Relaxed structures: Fe3Ga

Films of Fe3Ga with (111) faces were cut to different thicknesses. Each has the bulk's composition, and bare surfaces. The in-plane lattice was held at the bulk's, and all atoms relaxed.

Fe3Ga (Pm-3m), spin-polarized, relaxed in PBE (Quantum ESPRESSO):
{"group": "Pm-3m", "cell": {"a": 3.663}, "sites": [["Fe", "3c", 0, 0.5, 0.5], ["Ga", "1a", 0, 0, 0]]}

The (111) surface of Fe3Ga (Pm-3m), 4.2 Å film, spin-polarized, relaxed in PBE (Quantum ESPRESSO):
8
Lattice="5.1804 0 0 -2.5902 4.4864 0 0 0 15.1108" pbc="T T F"
Ga 2.59 1.495 6.191
Fe 0 1.508 6.622
Fe -1.284 3.732 6.622
Fe 1.284 3.732 6.622
Fe 1.306 0.754 8.489
Fe 3.875 0.754 8.489
Fe 2.59 2.978 8.489
Ga 0 2.991 8.92

The (111) surface of Fe3Ga (Pm-3m), 6.3 Å film, spin-polarized, relaxed in PBE (Quantum ESPRESSO):
12
Lattice="5.1804 0 0 -2.5902 4.4864 0 0 0 17.2215" pbc="T T F"
Ga 2.59 1.495 6.257
Fe 0 1.448 6.565
Fe -1.336 3.763 6.565
Fe 1.336 3.763 6.565
Fe 1.295 0.748 8.611
Fe 3.885 0.748 8.611
Ga 0 2.991 8.611
Fe 2.59 2.991 8.611
Fe 2.59 0.048 10.657
Fe 1.336 2.219 10.657
Fe 3.844 2.219 10.657
Ga 0 0 10.965

The (111) surface of Fe3Ga (Pm-3m), 8.4 Å film, spin-polarized, relaxed in PBE (Quantum ESPRESSO):
16
Lattice="5.1804 0 0 -2.5902 4.4864 0 0 0 19.3323" pbc="T T F"
Ga 2.59 1.495 6.242
Fe 0 1.471 6.578
Fe -1.316 3.751 6.578
Fe 1.316 3.751 6.578
Fe 1.31 0.756 8.593
Fe 3.871 0.756 8.593
Fe 2.59 2.974 8.593
Ga 0 2.991 8.656
Ga 0 0 10.676
Fe 2.59 0.017 10.739
Fe 1.31 2.235 10.739
Fe 3.871 2.235 10.739
Fe 0 1.52 12.754
Fe -1.274 3.727 12.754
Fe 1.274 3.727 12.754
Ga 2.59 1.495 13.091
